MnFeS2O8 (Amm2)

This crystal was built from MnSO4 (Cmcm) by making a 2 + 2 superlattice of Mn and Fe (001) planes.

The geometry is from PBE (Quantum ESPRESSO, 40 Ry cutoff) under symmetry constraints. Single-point runs followed with LDA+U (VASP; U = 4 eV on Mn d, U = 5.3 eV on Fe d). Values from local-orbital PBE+U (SIESTA; U = 3.5 eV on Fe 3d, U = 3.5 eV on Mn 3d) follow a separate relaxation.

Computing times, on virtual CPUs of a shared server
Method | k-points | One run
PBE (Quantum ESPRESSO) | 5×5×2 | 8.4 min on 16 CPUs
LDA+U (VASP) | 5×5×2 | not given
PBE+U (SIESTA) | 5×5×2 | not given
One run is the wall time to compute the 24-atom cell from scratch, at fixed geometry with those k-points, plus any analysis of its bands, orbitals and charges, which differs between methods.

The formation energy's elemental references include antiferromagnetic fcc Mn and the S8 molecule. The spins were started parallel, and another order may lie lower.

Orthorhombic, Amm2 (No. 38), with a = 13.597 Å, b = 5.340 Å, c = 8.162 Å
O 8f (0.2549, 0.231, 0.454), 4e (1/2, 0.269, 0.053), 4d (0, 0.269, 0.039), 4c (0.3451, 0, 0.245), 4c (0.1637, 0, 0.247), 4c (0.4094, 0, 0.761), 4c (0.0908, 0, 0.747)
S 2b (1/2, 0, 0.660), 2a (0, 0, 0.648), 4c (0.2545, 0, 0.346)
Fe 4c (0.3769, 0, 0.003)
Mn 4c (0.1280, 0, 0.996)

Property | Method and value
Band gap (eV) | PBE gives 0.17, LDA+U gives 3.50, PBE+U gives 2.62
Formation energy (eV/atom) | PBE gives −1.317
Spin moment per atom (μB) | PBE gives 0.75, LDA+U gives 0.75, PBE+U gives 0.75
Volume per atom (Å³) | PBE gives 12.35, PBE+U gives 12.03
Harmonic-mean electron mass (m_e) | PBE+U gives 8.117

The PBE gap is so narrow that the bands may be crossed or inverted.

At 0 K, the machine-learned potential MACE-MPA-0 finds no imaginary vibration at the zone centre.